Relaxed structures: TiTa2Si2

In TiTa2Si2, every Ta atom was replaced by V, Zr or Nb. Each began in the structure of TiTa2Si2, and the atoms and the lattice relaxed within its symmetry.

TiTa2Si2 (P4/mbm), relaxed in SOGGA11 (VASP):
{"group": "P4/mbm", "cell": {"a": 6.717, "c": 3.542}, "sites": [["Si", "4g", 0.1279, 0.3721, 0], ["Ta", "4h", 0.1715, 0.6715, 0.5], ["Ti", "2a", 0, 0, 0]]}

TiTa2Si2 (P4/mbm), relaxed in LDA (SIESTA):
{"group": "P4/mbm", "cell": {"a": 6.563, "c": 3.446}, "sites": [["Si", "4g", 0.128, 0.372, 0], ["Ta", "4h", 0.1721, 0.6721, 0.5], ["Ti", "2a", 0, 0, 0]]}

TiV2Si2 (P4/mbm), relaxed in PBEsol (our DFT code):
{"group": "P4/mbm", "cell": {"a": 6.464, "c": 3.2}, "sites": [["Si", "4g", 0.1289, 0.3711, 0], ["Ti", "2a", 0, 0, 0], ["V", "4h", 0.1698, 0.6698, 0.5]]}

TiV2Si2 (P4/mbm), relaxed in SOGGA11 (VASP):
{"group": "P4/mbm", "cell": {"a": 6.6, "c": 3.321}, "sites": [["Si", "4g", 0.128, 0.372, 0], ["Ti", "2a", 0, 0, 0], ["V", "4h", 0.1703, 0.6703, 0.5]]}

TiV2Si2 (P4/mbm), relaxed in LDA (SIESTA):
{"group": "P4/mbm", "cell": {"a": 6.425, "c": 3.176}, "sites": [["Si", "4g", 0.1288, 0.3712, 0], ["Ti", "2a", 0, 0, 0], ["V", "4h", 0.1701, 0.6701, 0.5]]}

TiZr2Si2 (P4/mbm), relaxed in SOGGA11 (VASP):
{"group": "P4/mbm", "cell": {"a": 6.942, "c": 3.79}, "sites": [["Si", "4g", 0.1257, 0.3743, 0], ["Ti", "2a", 0, 0, 0], ["Zr", "4h", 0.1742, 0.6742, 0.5]]}

TiZr2Si2 (P4/mbm), relaxed in LDA (SIESTA):
{"group": "P4/mbm", "cell": {"a": 6.775, "c": 3.686}, "sites": [["Si", "4g", 0.1257, 0.3743, 0], ["Ti", "2a", 0, 0, 0], ["Zr", "4h", 0.1749, 0.6749, 0.5]]}

TiNb2Si2 (P4/mbm), relaxed in SOGGA11 (VASP):
{"group": "P4/mbm", "cell": {"a": 6.729, "c": 3.506}, "sites": [["Nb", "4h", 0.1717, 0.6717, 0.5], ["Si", "4g", 0.1275, 0.3725, 0], ["Ti", "2a", 0, 0, 0]]}

TiNb2Si2 (P4/mbm), relaxed in LDA (SIESTA):
{"group": "P4/mbm", "cell": {"a": 6.604, "c": 3.449}, "sites": [["Nb", "4h", 0.1723, 0.6723, 0.5], ["Si", "4g", 0.1277, 0.3723, 0], ["Ti", "2a", 0, 0, 0]]}

TiZr2Si2 (P4/mbm), held on the lattice of TiTa2Si2, relaxed in r2SCAN (our DFT code):
{"group": "P4/mbm", "cell": {"a": 6.627, "c": 3.494}, "sites": [["Si", "4g", 0.1245, 0.3755, 0], ["Ti", "2a", 0, 0, 0], ["Zr", "4h", 0.1755, 0.6755, 0.5]]}

TiZr2Si2 (P4/mbm), held on the lattice of TiTa2Si2, relaxed in PBEsol (our DFT code):
{"group": "P4/mbm", "cell": {"a": 6.603, "c": 3.476}, "sites": [["Si", "4g", 0.125, 0.375, 0], ["Ti", "2a", 0, 0, 0], ["Zr", "4h", 0.1755, 0.6755, 0.5]]}

TiZr2Si2 (P4/mbm), held on the lattice of TiTa2Si2, relaxed in SOGGA11 (VASP):
{"group": "P4/mbm", "cell": {"a": 6.717, "c": 3.542}, "sites": [["Si", "4g", 0.1245, 0.3755, 0], ["Ti", "2a", 0, 0, 0], ["Zr", "4h", 0.1754, 0.6754, 0.5]]}

TiZr2Si2 (P4/mbm), held on the lattice of TiTa2Si2, relaxed in LDA (SIESTA):
{"group": "P4/mbm", "cell": {"a": 6.563, "c": 3.446}, "sites": [["Si", "4g", 0.1247, 0.3753, 0], ["Ti", "2a", 0, 0, 0], ["Zr", "4h", 0.1761, 0.6761, 0.5]]}
